Trigonal HfZrNi2Au2Al2 from first principles

HfZrNi2Au2Al2 was built from ZrNiAuAl (P-3m1) by making a 1 + 1 superlattice of Zr and Hf (0001) planes.

VASP relaxed the cell in r2SCAN, with PBE PAW potentials (Al, Ni, Zr_sv, Hf_pv, Au), a 450 eV cutoff, Gaussian smearing of 0.1 eV. A copy was also relaxed with the machine-learned potential PET-OMat-S.

Computing times, on virtual CPUs of a shared Intel Xeon server
Method | k-points | One run
r2SCAN (VASP) | 11×11×5 | not given
r2SCAN (GPAW) | 11×11×5 | 4.2 min on 8 CPUs
r2SCAN-L (VASP) | 11×11×5 | not given
r2SCAN+rVV10 (VASP) | 11×11×5 | not given
PET-OMat-S | n/a | under 1 s on 1 CPU
One run is the wall time to compute the 8-atom cell from scratch, at fixed geometry with those k-points, plus any analysis of its bands, orbitals and charges, which differs between methods.

The properties listed below are for a state with no moment on Ni. The density of states is a broadened average over interpolated bands, and can be 20% or more from the value at the Fermi level itself.

data_HfZrNi2Au2Al2
_symmetry_space_group_name_H-M 'P3m1'
_symmetry_Int_Tables_number 156
_cell_length_a 4.246
_cell_length_b 4.246
_cell_length_c 8.366
_cell_angle_alpha 90
_cell_angle_beta 90
_cell_angle_gamma 120
loop_
_atom_site_label
_atom_site_fract_x
_atom_site_fract_y
_atom_site_fract_z
Al1 0 0 0.0017
Al2 0 0 0.4996
Ni1 0.3333 0.6667 0.9258
Ni2 0.6667 0.3333 0.0775
Hf1 0.3333 0.6667 0.226
Zr1 0.6667 0.3333 0.7736
Au1 0.3333 0.6667 0.5984
Au2 0.6667 0.3333 0.3974

Formation energy (eV/atom): r2SCAN gives −0.638, PET-OMat-S gives −0.603
Volume per atom (Å³): r2SCAN gives 16.33, PET-OMat-S gives 16.64
Bulk modulus (GPa): PET-OMat-S gives 140
Density of states within 0.4 eV of E_F (states/eV per atom): r2SCAN gives 0.44

It has no band gap in r2SCAN.

At 0 K, PET-OMat-S finds no imaginary vibration in a supercell of 32 atoms.